Relaxed structures: MgCd3Zn2O6

In MgCd3Zn2O6, one Zn atom in 6 (site 1 of 2) was replaced by Al, Ga or In. All runs used one cell of 36 atoms, in which the atoms and the lattice relaxed.

Al substituting for Zn (site 1 of 2) in MgCd3Zn2O6 (P3m1), 1 in 6, relaxed in r2SCAN (VASP):
{"group": "P31m", "cell": {"a": 5.852, "c": 16.921}, "sites": [["Al", "1a", 0, 0, 0.8378], ["Cd", "1a", 0, 0, 0.1537], ["Cd", "2b", "1/3", "2/3", 0.1483], ["Cd", "3c", 0, 0.6648, 0.3343], ["Cd", "3c", 0, 0.6681, 0.6698], ["Mg", "3c", 0, 0.6715, 0.9889], ["O", "1a", 0, 0, 0.0196], ["O", "1a", 0, 0, 0.3897], ["O", "1a", 0, 0, 0.7341], ["O", "2b", "1/3", "2/3", 0.0112], ["O", "2b", "1/3", "2/3", 0.3914], ["O", "2b", "1/3", "2/3", 0.7277], ["O", "3c", 0, 0.662, 0.2049], ["O", "3c", 0, 0.6682, 0.5415], ["O", "3c", 0, 0.7023, 0.871], ["Zn", "1a", 0, 0, 0.5034], ["Zn", "2b", "1/3", "2/3", 0.5051], ["Zn", "2b", "1/3", "2/3", 0.8406]]}

Al substituting for Zn (site 1 of 2) in MgCd3Zn2O6 (P3m1), 1 in 6, relaxed in PBEsol (VASP):
{"group": "P31m", "cell": {"a": 5.848, "c": 16.85}, "sites": [["Al", "1a", 0, 0, 0.8378], ["Cd", "1a", 0, 0, 0.1535], ["Cd", "2b", "1/3", "2/3", 0.1489], ["Cd", "3c", 0, 0.6651, 0.3342], ["Cd", "3c", 0, 0.6678, 0.6695], ["Mg", "3c", 0, 0.6707, 0.9899], ["O", "1a", 0, 0, 0.0198], ["O", "1a", 0, 0, 0.3893], ["O", "1a", 0, 0, 0.733], ["O", "2b", "1/3", "2/3", 0.0127], ["O", "2b", "1/3", "2/3", 0.3908], ["O", "2b", "1/3", "2/3", 0.7269], ["O", "3c", 0, 0.6627, 0.2049], ["O", "3c", 0, 0.668, 0.5411], ["O", "3c", 0, 0.7003, 0.8709], ["Zn", "1a", 0, 0, 0.5037], ["Zn", "2b", "1/3", "2/3", 0.5051], ["Zn", "2b", "1/3", "2/3", 0.8404]]}

Ga substituting for Zn (site 1 of 2) in MgCd3Zn2O6 (P3m1), 1 in 6, relaxed in r2SCAN (VASP):
{"group": "P31m", "cell": {"a": 5.869, "c": 16.959}, "sites": [["Cd", "1a", 0, 0, 0.1531], ["Cd", "2b", "1/3", "2/3", 0.1503], ["Cd", "3c", 0, 0.6653, 0.6683], ["Cd", "3c", 0, 0.6654, 0.3347], ["Ga", "1a", 0, 0, 0.8382], ["Mg", "3c", 0, 0.669, 0.9904], ["O", "1a", 0, 0, 0.0189], ["O", "1a", 0, 0, 0.3895], ["O", "1a", 0, 0, 0.7298], ["O", "2b", "1/3", "2/3", 0.0147], ["O", "2b", "1/3", "2/3", 0.3909], ["O", "2b", "1/3", "2/3", 0.7263], ["O", "3c", 0, 0.6642, 0.2054], ["O", "3c", 0, 0.6678, 0.5402], ["O", "3c", 0, 0.6879, 0.8723], ["Zn", "1a", 0, 0, 0.5031], ["Zn", "2b", "1/3", "2/3", 0.5044], ["Zn", "2b", "1/3", "2/3", 0.8391]]}

Ga substituting for Zn (site 1 of 2) in MgCd3Zn2O6 (P3m1), 1 in 6, relaxed in PBEsol (VASP):
{"group": "P31m", "cell": {"a": 5.863, "c": 16.885}, "sites": [["Cd", "1a", 0, 0, 0.1531], ["Cd", "2b", "1/3", "2/3", 0.1506], ["Cd", "3c", 0, 0.6649, 0.6682], ["Cd", "3c", 0, 0.6659, 0.3345], ["Ga", "1a", 0, 0, 0.838], ["Mg", "3c", 0, 0.6688, 0.9912], ["O", "1a", 0, 0, 0.0195], ["O", "1a", 0, 0, 0.3893], ["O", "1a", 0, 0, 0.729], ["O", "2b", "1/3", "2/3", 0.0157], ["O", "2b", "1/3", "2/3", 0.3901], ["O", "2b", "1/3", "2/3", 0.7259], ["O", "3c", 0, 0.6645, 0.2053], ["O", "3c", 0, 0.6675, 0.5399], ["O", "3c", 0, 0.6872, 0.8722], ["Zn", "1a", 0, 0, 0.5035], ["Zn", "2b", "1/3", "2/3", 0.5042], ["Zn", "2b", "1/3", "2/3", 0.8393]]}

In substituting for Zn (site 1 of 2) in MgCd3Zn2O6 (P3m1), 1 in 6, relaxed in r2SCAN (VASP):
{"group": "P31m", "cell": {"a": 5.923, "c": 16.959}, "sites": [["Cd", "1a", 0, 0, 0.1503], ["Cd", "2b", "1/3", "2/3", 0.1552], ["Cd", "3c", 0, 0.6599, 0.6659], ["Cd", "3c", 0, 0.668, 0.3352], ["In", "1a", 0, 0, 0.8418], ["Mg", "3c", 0, 0.6603, 0.9935], ["O", "1a", 0, 0, 0.0136], ["O", "1a", 0, 0, 0.3894], ["O", "1a", 0, 0, 0.7205], ["O", "2b", "1/3", "2/3", 0.0212], ["O", "2b", "1/3", "2/3", 0.3882], ["O", "2b", "1/3", "2/3", 0.7247], ["O", "3c", 0, 0.6553, 0.8758], ["O", "3c", 0, 0.6662, 0.5372], ["O", "3c", 0, 0.6708, 0.2055], ["Zn", "1a", 0, 0, 0.5032], ["Zn", "2b", "1/3", "2/3", 0.5021], ["Zn", "2b", "1/3", "2/3", 0.8384]]}

In substituting for Zn (site 1 of 2) in MgCd3Zn2O6 (P3m1), 1 in 6, relaxed in PBEsol (VASP):
{"group": "P31m", "cell": {"a": 5.916, "c": 16.889}, "sites": [["Cd", "1a", 0, 0, 0.1506], ["Cd", "2b", "1/3", "2/3", 0.1556], ["Cd", "3c", 0, 0.6598, 0.6657], ["Cd", "3c", 0, 0.6681, 0.3352], ["In", "1a", 0, 0, 0.8413], ["Mg", "3c", 0, 0.6605, 0.9943], ["O", "1a", 0, 0, 0.0146], ["O", "1a", 0, 0, 0.3892], ["O", "1a", 0, 0, 0.7195], ["O", "2b", "1/3", "2/3", 0.0221], ["O", "2b", "1/3", "2/3", 0.3878], ["O", "2b", "1/3", "2/3", 0.7239], ["O", "3c", 0, 0.6547, 0.8756], ["O", "3c", 0, 0.6661, 0.5369], ["O", "3c", 0, 0.6707, 0.2056], ["Zn", "1a", 0, 0, 0.5036], ["Zn", "2b", "1/3", "2/3", 0.5023], ["Zn", "2b", "1/3", "2/3", 0.838]]}
